Relaxed structures: MnFe3Co2Ni2

Hydrostatic pressure was applied to MnFe3Co2Ni2. The atoms and the lattice relaxed at each pressure.

MnFe3Co2Ni2 (Amm2), at 5 GPa, spin-polarized, relaxed in PBEsol (GPAW) (doubtful):
{"group": "Amm2", "cell": {"a": 2.441, "b": 9.768, "c": 6.957}, "sites": [["Co", "4e", 0.5, 0.1244, 0.4963], ["Fe", "2a", 0, 0, 0.7464], ["Fe", "4d", 0, 0.2492, 0.2498], ["Mn", "2a", 0, 0, 0.2583], ["Ni", "4e", 0.5, 0.1229, 0.0016]]}

MnFe3Co2Ni2 (Amm2), at 10 GPa, spin-polarized, relaxed in PBEsol (GPAW):
{"group": "Amm2", "cell": {"a": 2.425, "b": 9.698, "c": 6.91}, "sites": [["Co", "4e", 0.5, 0.1247, 0.4965], ["Fe", "2a", 0, 0, 0.746], ["Fe", "4d", 0, 0.2491, 0.2499], ["Mn", "2a", 0, 0, 0.2584], ["Ni", "4e", 0.5, 0.1229, 0.0015]]}

MnFe3Co2Ni2 (Amm2), at 15 GPa, spin-polarized, relaxed in PBEsol (GPAW):
{"group": "Amm2", "cell": {"a": 2.409, "b": 9.636, "c": 6.871}, "sites": [["Co", "4e", 0.5, 0.1249, 0.4968], ["Fe", "2a", 0, 0, 0.7458], ["Fe", "4d", 0, 0.2491, 0.2499], ["Mn", "2a", 0, 0, 0.2582], ["Ni", "4e", 0.5, 0.1229, 0.0013]]}

MnFe3Co2Ni2 (Amm2), at 20 GPa, spin-polarized, relaxed in PBEsol (GPAW):
{"group": "Amm2", "cell": {"a": 2.394, "b": 9.58, "c": 6.838}, "sites": [["Co", "4e", 0.5, 0.1251, 0.4972], ["Fe", "2a", 0, 0, 0.7457], ["Fe", "4d", 0, 0.2491, 0.2499], ["Mn", "2a", 0, 0, 0.2579], ["Ni", "4e", 0.5, 0.123, 0.0011]]}
